Crystal record: Au2Ni2Pd2InGe (P3m1)

Au2Ni2Pd2InGe was built from AgCuPdSn (P3m1; itself made from Ag3Sn by substitution) by replacing Cu by Ni, then replacing Ag by Au, then replacing Sn by Ge, then making a 1 + 1 superlattice of Ge and In (0001) planes (on the ordered crystal's own axes).

We optimised the atoms and lattice with plane-wave PBEsol in Quantum ESPRESSO, keeping the symmetry. For comparison we relaxed it with the machine-learned potential PET-OMat-S.

Computing times, on virtual CPUs of a shared server
Method | k-points | One run
PBEsol (Quantum ESPRESSO) | 14×14×2 | 7.8 min on 8 CPUs
SCAN (VASP) | 14×14×2 | not given
PET-OMat-S | n/a | under 1 s on 1 CPU
One run is the wall time to compute the 8-atom cell from scratch, at fixed geometry with those k-points, plus any analysis of its bands, orbitals and charges, which differs between methods.

A machine-learned potential finds that this structure, once disturbed, distorts and gains at least 70 meV per atom. The density of states is a broadened average over interpolated bands, and can be 20% or more from the value at the Fermi level itself. The orbitals' densities at the program's own Fermi level add up to more than the PBEsol density of states. Two such values in three are over 10% too low, and some by half. The properties listed below are for a state with no moment on Ni.

Property | Method and value
Formation energy (eV/atom) | PBEsol gives 0.061, PET-OMat-S gives 0.058
Volume per atom (Å³) | PBEsol gives 15.24, PET-OMat-S gives 16.08
Density of states within 0.4 eV of E_F (states/eV per atom) | PBEsol gives 0.78

It has no band gap in PBEsol, and the states at the Fermi level are mainly Ni d and Pd d.

At 0 K, PET-OMat-S finds a vibration that is very soft or unstable. In PBEsol it is unstable against its elements.

The crystal is trigonal (P3m1). Its primitive cell in extended XYZ format, in Å:
8
Lattice="2.9011 0 0 -1.4505 2.5124 0 0 0 16.7265" pbc="T T T"
Ni 1.451 0.837 2.165
Ni 1.451 0.837 10.254
Pd 0 0 4.138
Pd 0 0 12.244
Au 1.451 0.837 6.41
Au 1.451 0.837 14.52
In 0 0 0.184
Ge 0 0 8.627